Relaxed structures: CrPtPdNi

Biaxial strain was applied to CrPtPdNi in the (010) plane. Positive strain is tensile. Indices refer to the conventional cell of the ordered crystal (P2/m). The atoms and the rest of the lattice relaxed, so that the only stress is the imposed one.

CrPtPdNi (P2/m), spin-polarized, relaxed in PBEsol (VASP):
{"group": "P2/m", "cell": {"a": 4.521, "b": 2.69, "c": 4.646, "beta": 109.7}, "sites": [["Cr", "1a", 0, 0, 0], ["Ni", "1f", 0, 0.5, 0.5], ["Pd", "1e", 0.5, 0.5, 0], ["Pt", "1g", 0.5, 0, 0.5]]}

CrPtPdNi (P2/m), -1.6% biaxial strain in the (010) plane, spin-polarized, relaxed in PBEsol (VASP):
{"group": "P2/m", "cell": {"a": 4.448, "b": 2.732, "c": 4.571, "beta": 109.7}, "sites": [["Cr", "1a", 0, 0, 0], ["Ni", "1f", 0, 0.5, 0.5], ["Pd", "1e", 0.5, 0.5, 0], ["Pt", "1g", 0.5, 0, 0.5]]}

CrPtPdNi (P2/m), -0.8% biaxial strain in the (010) plane, spin-polarized, relaxed in PBEsol (VASP):
{"group": "P2/m", "cell": {"a": 4.485, "b": 2.709, "c": 4.609, "beta": 109.7}, "sites": [["Cr", "1a", 0, 0, 0], ["Ni", "1f", 0, 0.5, 0.5], ["Pd", "1e", 0.5, 0.5, 0], ["Pt", "1g", 0.5, 0, 0.5]]}

CrPtPdNi (P2/m), +0.8% biaxial strain in the (010) plane, spin-polarized, relaxed in PBEsol (VASP):
{"group": "P2/m", "cell": {"a": 4.557, "b": 2.674, "c": 4.683, "beta": 109.7}, "sites": [["Cr", "1a", 0, 0, 0], ["Ni", "1f", 0, 0.5, 0.5], ["Pd", "1e", 0.5, 0.5, 0], ["Pt", "1g", 0.5, 0, 0.5]]}

CrPtPdNi (P2/m), +1.6% biaxial strain in the (010) plane, spin-polarized, relaxed in PBEsol (VASP):
{"group": "P2/m", "cell": {"a": 4.593, "b": 2.659, "c": 4.72, "beta": 109.7}, "sites": [["Cr", "1a", 0, 0, 0], ["Ni", "1f", 0, 0.5, 0.5], ["Pd", "1e", 0.5, 0.5, 0], ["Pt", "1g", 0.5, 0, 0.5]]}

CrPtPdNi (P2/m), +1.6% biaxial strain in the (010) plane, other dimensions held, spin-polarized, relaxed in PBEsol (VASP):
{"group": "P2/m", "cell": {"a": 4.593, "b": 2.69, "c": 4.72, "beta": 109.7}, "sites": [["Cr", "1a", 0, 0, 0], ["Ni", "1f", 0, 0.5, 0.5], ["Pd", "1e", 0.5, 0.5, 0], ["Pt", "1g", 0.5, 0, 0.5]]}
